Relaxed structures: AgCuIn4

One point defect at a time was put into AgCuIn4: Ag-on-Cu antisite; Ag vacancy. The perfect cell has 24 atoms. Its lattice was held, and the atoms relaxed.

AgCuIn4 (I422), relaxed in r2SCAN:
{"group": "I422", "cell": {"a": 6.777, "c": 5.485}, "sites": [["Ag", "2b", 0, 0, 0.5], ["Cu", "2a", 0, 0, 0], ["In", "8j", 0.1585, 0.3415, 0.75]]}

AgCuIn4 (I422), relaxed in PBEsol:
{"group": "I422", "cell": {"a": 6.722, "c": 5.438}, "sites": [["Ag", "2b", 0, 0, 0.5], ["Cu", "2a", 0, 0, 0], ["In", "8j", 0.1584, 0.3416, 0.75]]}

A neutral Ag-on-Cu antisite in AgCuIn4 (I422), 24-atom cell, relaxed in r2SCAN:
{"group": "I422", "cell": {"a": 9.584, "c": 10.97}, "sites": [["Ag", "2a", 0, 0, 0], ["Ag", "4c", 0, 0.5, 0], ["Ag", "4e", 0, 0, 0.2562], ["Cu", "2b", 0, 0, 0.5], ["Cu", "4d", 0, 0.5, 0.25], ["In", "16k", 0.0907, 0.2548, 0.131], ["In", "16k", 0.0944, 0.2506, 0.6226]]}

A neutral Ag-on-Cu antisite in AgCuIn4 (I422), 24-atom cell, relaxed in PBEsol:
{"group": "I422", "cell": {"a": 9.507, "c": 10.876}, "sites": [["Ag", "2a", 0, 0, 0], ["Ag", "4c", 0, 0.5, 0], ["Ag", "4e", 0, 0, 0.2563], ["Cu", "2b", 0, 0, 0.5], ["Cu", "4d", 0, 0.5, 0.25], ["In", "16k", 0.0911, 0.2542, 0.1303], ["In", "16k", 0.0942, 0.2507, 0.6229]]}

A neutral Ag vacancy in AgCuIn4 (I422), 24-atom cell, relaxed in r2SCAN:
{"group": "I422", "cell": {"a": 9.584, "c": 10.97}, "sites": [["Ag", "2b", 0, 0, 0.5], ["Ag", "4d", 0, 0.5, 0.25], ["Cu", "4c", 0, 0.5, 0], ["Cu", "4e", 0, 0, 0.2512], ["In", "16k", 0.0858, 0.2366, 0.8789], ["In", "16k", 0.0898, 0.2515, 0.3749]]}

A neutral Ag vacancy in AgCuIn4 (I422), 24-atom cell, relaxed in PBEsol:
{"group": "I422", "cell": {"a": 9.507, "c": 10.876}, "sites": [["Ag", "2b", 0, 0, 0.5], ["Ag", "4d", 0, 0.5, 0.25], ["Cu", "4c", 0, 0.5, 0], ["Cu", "4e", 0, 0, 0.251], ["In", "16k", 0.0859, 0.2375, 0.8786], ["In", "16k", 0.0904, 0.2513, 0.375]]}
